Relaxed structures: TlBiSeTe

In TlBiSeTe, one Te atom in 7 was replaced by As or Sb. All runs used one cell of 28 atoms, in which the atoms and the lattice relaxed.

TlBiSeTe (R3m), relaxed in PBEsol (VASP):
{"group": "R3m", "cell": {"a": 4.366, "c": 22.968}, "sites": [["Bi", "3a", 0, 0, 0.0051], ["Se", "3a", 0, 0, 0.743], ["Te", "3a", 0, 0, 0.2609], ["Tl", "3a", 0, 0, 0.491]]}

As substituting for Te in TlBiSeTe (R3m), 1 in 7, relaxed in PBEsol (VASP):
{"group": "R3", "cell": {"a": 11.499, "c": 22.455}, "sites": [["As", "3a", 0, 0, 0.2605], ["Bi", "3a", 0, 0, 0.0063], ["Bi", "9b", 0.0512, 0.8101, 0.6729], ["Bi", "9b", 0.1547, 0.445, 0.0001], ["Se", "3a", 0, 0, 0.745], ["Se", "9b", 0.0441, 0.8064, 0.4118], ["Se", "9b", 0.1433, 0.4284, 0.7442], ["Te", "9b", 0.0481, 0.8095, 0.9249], ["Te", "9b", 0.1442, 0.4289, 0.2584], ["Tl", "3a", 0, 0, 0.4924], ["Tl", "9b", 0.0449, 0.8193, 0.1616], ["Tl", "9b", 0.1409, 0.425, 0.4915]]}

Sb substituting for Te in TlBiSeTe (R3m), 1 in 7, relaxed in PBEsol (VASP):
{"group": "R3", "cell": {"a": 11.55, "c": 22.549}, "sites": [["Bi", "3a", 0, 0, 0.9935], ["Bi", "9b", 0.0457, 0.2287, 0.665], ["Bi", "9b", 0.1432, 0.7162, 0.9936], ["Sb", "3a", 0, 0, 0.7455], ["Se", "3a", 0, 0, 0.2547], ["Se", "9b", 0.0524, 0.2379, 0.921], ["Se", "9b", 0.1441, 0.7146, 0.2558], ["Te", "9b", 0.0471, 0.2374, 0.4069], ["Te", "9b", 0.1423, 0.7131, 0.7408], ["Tl", "3a", 0, 0, 0.5075], ["Tl", "9b", 0.0476, 0.2405, 0.1748], ["Tl", "9b", 0.1454, 0.7151, 0.5085]]}
